TaHf2WO8 (Cmm2)

This crystal was derived from TaNb2WO8 (Cmm2; itself made from NbO2 by substitution) by replacing Nb by Hf.

Method
PBEsol: plane-wave DFT, gave the structure
SevenNet-l3i5: machine-learned potential, relaxed for itself

Computing times, on virtual CPUs of a shared Intel Xeon (Granite Rapids) server
Method | k-points | One run
PBEsol | 7×7×6 | 80 s on 2 CPUs
r2SCAN | 7×7×6 | 1.9 min on 1 CPU
SevenNet-l3i5 | n/a | under 1 s on 1 CPU
One run is the wall time to compute the 12-atom cell from scratch, at fixed geometry with those k-points, plus any analysis of its bands, orbitals and charges, which differs between methods.

The density of states is a broadened average over interpolated bands, and can be 20% or more from the value at the Fermi level itself.

Structure
The crystal is orthorhombic (Cmm2). Its primitive cell in POSCAR format:
TaHf2WO8
1.0
3.4386 -3.4131 0
3.4386 3.4131 0
0 0 6.1194
O Hf Ta W
8 2 1 1
Direct
0.2935 0.7065 0.0166
0.7925 0.7925 0.2328
0.7065 0.2935 0.0166
0.2075 0.2075 0.2328
0.3024 0.6976 0.4944
0.7997 0.7997 0.7582
0.6976 0.3024 0.4944
0.2003 0.2003 0.7582
0.5 0.5 0.7515
0 0 0.4962
0.5 0.5 0.248
0 0 0.0003

Stability
At 0 K, SevenNet-l3i5 finds no imaginary vibration in a supercell of 48 atoms.

Properties
Property | PBEsol | SevenNet-l3i5
Formation energy (eV/atom) | −2.791 | n/a
Volume per atom (Å³) | 11.97 | 12.65
Bulk modulus (GPa) | n/a | 211
Density of states within 0.4 eV of E_F (states/eV per atom) | 0.52 | n/a

It has no band gap in PBEsol, and the states at the Fermi level are mainly W d and Ta d.